SnSbAs2 (Cm)

The starting structure is a calculated one from the Alexandria database (agm003625206).

Method
We optimised the atoms and lattice with plane-wave PBEsol, keeping the symmetry. For comparison we relaxed it with the machine-learned potential PET-OMAD-S.

Computing times, on virtual CPUs of a shared AMD EPYC server
Method | k-points | One run
PBEsol | 11×11×6 | 80 s on 1 CPU
HSE06 | 9×9×5 | 2 min on 4 CPUs
HISS | 9×9×5 | 1.8 min on 4 CPUs
PET-OMAD-S | n/a | under 1 s on 1 CPU
One run is the wall time to compute the 4-atom cell from scratch, at fixed geometry with those k-points, plus any analysis of its bands, orbitals and charges, which differs between methods.

The plasma energy is the unscreened one, from the bands' slopes on the Fermi surface, which was sampled on a fine grid of its own, and not on the k-mesh. It is not the plasmon's energy, which is shifted by transitions between bands. Among metals that have been measured, Drude fits to optical data mostly come within 10% of such values for simple and noble metals. They are up to about 40% lower for transition metals and their compounds, and lower still for strongly correlated ones. The mean over directions is a root mean square. The resistivity is only the part that phonons cause in a perfect, ordered crystal, by the Boltzmann equation with harmonic phonons and no thermal expansion. In tests, half of 74 compounds measured 1.1 to 2 times r2SCAN's value, or 1.2 to 2.1 times PBEsol's, in part from their defects. A quarter measured more, carbides often several times as much, and a few about a third less than was computed. The mean over directions is the inverse of the mean conductivity, and is near a polycrystal's value.

Properties
Property | PBEsol | PET-OMAD-S
Formation energy (eV/atom) | −0.031 | −0.041
Volume per atom (Å³) | 24.20 | 24.27
Resistivity from phonons at 300 K (mean over directions), in μΩ cm | 15.5 | n/a
Drude plasma energy (mean over directions), in eV | 7.71 | n/a

It has no band gap in PBEsol. It has none in HSE06 or HISS either. r2SCAN in a DFT program has no result, as its relaxation didn't settle in 14 steps.

Stability
At 0 K, PBEsol finds no imaginary vibration in a supercell of 128 atoms.

Structure
The crystal is monoclinic (Cm). Its primitive cell in JSON:
{"lattice_angstrom": [[3.6117, -2.0277, 0.0186], [3.6117, 2.0277, 0.0186], [-2.7519, 0.0, 6.595]], "species": ["As", "As", "Sn", "Sb"], "fractional": [[0.7167, 0.7167, 0.2735], [0.2262, 0.2262, 0.7769], [0.9961, 0.9961, 0.0021], [0.4961, 0.4961, 0.5064]]}